Crystal record: Mg2Cd2ZnS3Se2 (Cm)

Mg2Cd2ZnS3Se2 was modelled from Cd4ZnS3Se2 (Cm; itself made from CdS by substitution) by replacing 50% of the Cd by Mg in an ordered pattern.

Method
The geometry is from HSE06 (our DFT code, 420 eV cutoff) under symmetry constraints. Values from r2SCAN (our DFT code) and the machine-learned potential PET-OMAD-S follow a separate relaxation.

Computing times, on virtual CPUs of a shared AMD EPYC server
Method | k-points | One run
HSE06 (our DFT code) | 6×6×6 | 2.8 min on 8 CPUs
r2SCAN (our DFT code) | 6×6×6 | 2.5 min on 2 CPUs
r2SCAN (our DFT code, second run) | 6×6×6 | 1.9 min on 1 CPU
sX-LDA (VASP) | 3×3×3 | not given
PET-OMAD-S | n/a | under 1 s on 1 CPU
One run is the wall time to compute the 10-atom cell from scratch, at fixed geometry with those k-points, plus any analysis of its bands, orbitals and charges, which differs between methods.

The formation energy's elemental references include the S8 molecule.

Structure
data_Mg2Cd2ZnS3Se2
_symmetry_space_group_name_H-M 'Cm'
_symmetry_Int_Tables_number 8
_cell_length_a 13.647
_cell_length_b 4.098
_cell_length_c 10.091
_cell_angle_alpha 90
_cell_angle_beta 119.76
_cell_angle_gamma 90
loop_
_atom_site_label
_atom_site_fract_x
_atom_site_fract_y
_atom_site_fract_z
S1 0.8027 0 0.441
S2 0.5977 0 0.6548
S3 0.2059 0 0.0701
Zn1 0.7934 0 0.2012
Se1 0.4036 0 0.8403
Se2 0.9874 0 0.2402
Mg1 0.0061 0 0.9998
Cd1 0.6044 0 0.4079
Mg2 0.3983 0 0.5818
Cd2 0.2005 0 0.8129

Properties
Property | HSE06 | r2SCAN | PET-OMAD-S
Band gap (eV) | 2.58 | 2.12 | n/a
Formation energy (eV/atom) | −1.083 | −1.123 | −0.913
Volume per atom (Å³) | 24.50 | 24.34 | 23.94
Bulk modulus (GPa) | n/a | n/a | 56

Local-orbital LDA in the program CP2K disagrees on the band gap, giving 1.28 eV. vdW-DF3-opt1 typically makes a semiconductor's gap 1.2 eV too narrow. VdW-DF3-opt1 in the program Quantum ESPRESSO disagrees on the band gap, giving 1.43 eV.

Stability
At 0 K, PET-OMAD-S finds no imaginary vibration in a supercell of 80 atoms.